Orthorhombic MgZnP2C2 from first principles

This crystal was modelled from MgAlB2C2 (Pmm2; itself made from MgB2 by substitution) by replacing Al by In, then replacing B by P, then replacing In by Zn.

How was it computed?
Structure relaxed by PBEsol in the program VASP. Relaxed separately: the machine-learned potential PET-OMAD-S.

Computing times, on virtual CPUs of a shared server
Method | k-points | One run
PBEsol (VASP) | 15×7×6 | 91 s on 1 CPU
r2SCAN (VASP) | 15×7×6 | 2.6 min on 6 CPUs
PET-OMAD-S | n/a | under 1 s on 1 CPU
One run is the wall time to compute the 6-atom cell from scratch, at fixed geometry with those k-points, plus any analysis of its bands, orbitals and charges, which differs between methods.

An atom moved by 1.4 Å as the cell relaxed, so its bonds may not be those that it was built with. The cell's proportions changed by 69% as it relaxed. A machine-learned potential finds that this structure, once disturbed, distorts and gains at least 85 meV per atom. The density of states is a broadened average over interpolated bands, and can be 20% or more from the value at the Fermi level itself. In a related crystal, the density of states at E_F still moved on a denser k-mesh. The formation energy's elemental references include diamond-cubic C and orthorhombic P.

What does the calculation predict?
Method | Formation energy (eV/atom) | Volume per atom (Å³) | Density of states at E_F (states/eV per atom)
PBEsol | 0.247 | 16.39 | 0.25
PET-OMAD-S | 0.228 | 16.48 | n/a

It has no band gap in PBEsol.

What is known of its stability?
At 0 K, PET-OMAD-S finds it unstable, with imaginary vibration at the zone centre (down to 83i cm⁻¹). In PBEsol it is unstable against its elements.

Where are the atoms?
The crystal is orthorhombic, Pmm2 (No. 25), with a = 2.577 Å, b = 4.118 Å, c = 9.271 Å. Its sites are P 1d (1/2, 1/2, 0.809), 1b (0, 1/2, 0.348); C 1d (1/2, 1/2, 0.614), 1b (0, 1/2, 0.544); Mg 1c (1/2, 0, 0.965); Zn 1a (0, 0, 0.219).